Relaxed structures: LaCu2F6

Films of LaCu2F6 with (010) faces were cut to different thicknesses. Each has the bulk's composition, and bare surfaces. Indices refer to the conventional cell of the ordered crystal (C2/m). The in-plane lattice was held at the bulk's, and all atoms relaxed.

LaCu2F6 (C2/m), spin-polarized, relaxed in PBEsol:
{"group": "C2/m", "cell": {"a": 11.015, "b": 4.061, "c": 7.444, "beta": 127.27}, "sites": [["Cu", "4i", 0.1788, 0, 0.6205], ["F", "4i", 0.0029, 0, 0.6893], ["F", "4i", 0.1402, 0.5, 0.0626], ["F", "4i", 0.2296, 0.5, 0.6507], ["La", "2a", 0, 0, 0]]}

The (010) surface of LaCu2F6 (C2/m), 4.1 Å film, spin-polarized, relaxed in r2SCAN:
18
Lattice="8.8253 -0.1097 0 -0.7475 7.4037 0 0 0 15.03" pbc="T T F"
F 1.52 0.018 6.002
F 6.557 7.276 6.002
F 5.922 2.593 6.393
F 2.156 4.701 6.393
Cu 5.666 0.616 6.672
Cu 2.412 6.678 6.672
F 3.801 1.199 7.113
F 4.277 6.095 7.113
La 4.039 3.647 7.357
La 0 0 7.673
F 0.238 2.448 7.917
F 7.84 4.846 7.917
Cu 7.198 2.921 8.358
Cu 0.88 4.373 8.358
F 6.943 0.945 8.637
F 1.135 6.349 8.637
F 2.519 3.629 9.028
F 5.559 3.665 9.028

The (010) surface of LaCu2F6 (C2/m), 4.1 Å film, spin-polarized, relaxed in PBEsol:
18
Lattice="8.7995 0 0 -0.6531 7.4151 0 0 0 15.03" pbc="T T F"
F 1.614 0.065 5.979
F 6.532 7.351 5.979
F 5.841 2.636 6.395
F 2.306 4.779 6.395
Cu 5.596 0.668 6.75
Cu 2.55 6.747 6.75
F 3.792 1.268 7.304
F 4.354 6.147 7.304
La 0 0 7.55
La 4.073 3.708 7.48
F 0.281 2.439 7.726
F 7.866 4.976 7.726
Cu 7.277 3.04 8.28
Cu 0.87 4.375 8.28
F 7.032 1.072 8.635
F 1.115 6.343 8.635
F 2.459 3.643 9.051
F 5.688 3.772 9.051

The (010) surface of LaCu2F6 (C2/m), 6.1 Å film, spin-polarized, relaxed in r2SCAN:
27
Lattice="8.8253 -0.1097 0 -0.7475 7.4037 0 0 0 17.0599" pbc="T T F"
F 4.138 1.527 5.693
F 3.94 5.767 5.693
Cu 5.525 0.661 6.644
F 6.366 3.133 6.62
La 4.039 3.647 6.608
F 1.712 4.161 6.62
Cu 2.553 6.633 6.644
F 1.736 0.162 6.999
F 6.342 7.132 6.999
La 0 0 8.53
F 5.164 1.537 8.53
F 8.476 2.234 8.53
F 2.85 2.864 8.53
Cu 6.837 3.248 8.53
Cu 1.241 4.046 8.53
F 5.228 4.43 8.53
F -0.398 5.06 8.53
F 2.914 5.757 8.53
F 1.736 0.162 10.061
F 6.342 7.132 10.061
Cu 5.525 0.661 10.416
F 6.366 3.133 10.44
F 1.712 4.161 10.44
Cu 2.553 6.633 10.416
La 4.039 3.647 10.452
F 4.138 1.527 11.367
F 3.94 5.767 11.367

The (010) surface of LaCu2F6 (C2/m), 6.1 Å film, spin-polarized, relaxed in PBEsol:
27
Lattice="8.7995 0 0 -0.6531 7.4151 0 0 0 17.0599" pbc="T T F"
F 4.14 1.579 5.71
F 4.006 5.836 5.71
F 6.357 3.207 6.614
La 4.073 3.708 6.603
F 1.79 4.208 6.614
Cu 5.523 0.717 6.655
Cu 2.623 6.698 6.655
F 1.692 0.183 6.97
F 6.454 7.232 6.97
La 0 0 8.53
F 5.232 1.467 8.53
F 8.508 2.33 8.53
F 2.945 2.913 8.53
Cu 6.86 3.342 8.53
Cu 1.286 4.073 8.53
F 5.201 4.502 8.53
F -0.361 5.085 8.53
F 2.915 5.948 8.53
F 1.692 0.183 10.09
F 6.454 7.232 10.09
Cu 5.523 0.717 10.405
F 6.357 3.207 10.446
F 1.79 4.208 10.446
Cu 2.623 6.698 10.405
La 4.073 3.708 10.457
F 4.14 1.579 11.35
F 4.006 5.836 11.35

The (010) surface of LaCu2F6 (C2/m), 8.1 Å film, spin-polarized, relaxed in r2SCAN:
36
Lattice="8.8253 -0.1097 0 -0.7475 7.4037 0 0 0 19.0899" pbc="T T F"
F 4.241 1.477 6.005
F 3.837 5.817 6.005
F 1.469 0.443 6.401
Cu 5.792 0.471 6.436
Cu 2.286 6.823 6.436
F 6.609 6.851 6.401
F 6.324 3.138 6.772
La 4.039 3.647 6.829
F 1.754 4.156 6.772
La 0 0 8.117
F 6.206 0.641 8.52
F 8.572 2.215 8.495
F -0.494 5.079 8.495
F 1.872 6.653 8.52
Cu 6.885 3.177 8.661
Cu 1.192 4.117 8.661
F 2.875 3.048 8.823
F 5.203 4.246 8.823
F 1.164 0.599 10.267
F 6.914 6.695 10.267
Cu 5.979 0.36 10.429
Cu 2.099 6.934 10.429
F 4.292 1.322 10.595
F 6.659 2.896 10.57
F 1.419 4.398 10.57
F 3.785 5.972 10.595
La 4.039 3.647 10.973
La 0 0 12.261
F 6.541 0.399 12.318
F 1.537 6.895 12.318
Cu 7.072 3.066 12.653
F 2.57 3.204 12.689
F 5.508 4.09 12.689
Cu 1.006 4.228 12.653
F -0.202 2.17 13.085
F 8.28 5.124 13.085

The (010) surface of LaCu2F6 (C2/m), 8.1 Å film, spin-polarized, relaxed in PBEsol:
36
Lattice="8.7995 0 0 -0.6531 7.4151 0 0 0 19.0899" pbc="T T F"
F 4.224 1.547 6.031
F 3.922 5.868 6.031
F 1.442 0.389 6.38
F 6.705 7.026 6.38
Cu 5.772 0.569 6.469
Cu 2.374 6.846 6.469
F 6.334 3.234 6.759
F 1.813 4.182 6.759
La 4.073 3.708 6.862
La 0 0 8.12
F 6.184 0.688 8.512
F 8.569 2.307 8.471
F -0.423 5.108 8.471
F 1.963 6.728 8.512
Cu 6.903 3.277 8.656
Cu 1.244 4.138 8.656
F 2.927 3.09 8.836
F 5.219 4.325 8.836
F 1.146 0.618 10.254
F 7 6.797 10.254
Cu 5.97 0.431 10.434
Cu 2.176 6.985 10.434
F 4.303 1.4 10.619
F 6.689 3.02 10.578
F 1.458 4.395 10.578
F 3.843 6.015 10.619
La 4.073 3.708 10.97
La 0 0 12.228
F 6.539 0.474 12.33
F 1.607 6.941 12.33
Cu 7.101 3.138 12.621
Cu 1.046 4.277 12.621
F 2.631 3.319 12.71
F 5.515 4.096 12.71
F -0.151 2.161 13.059
F 8.297 5.254 13.059
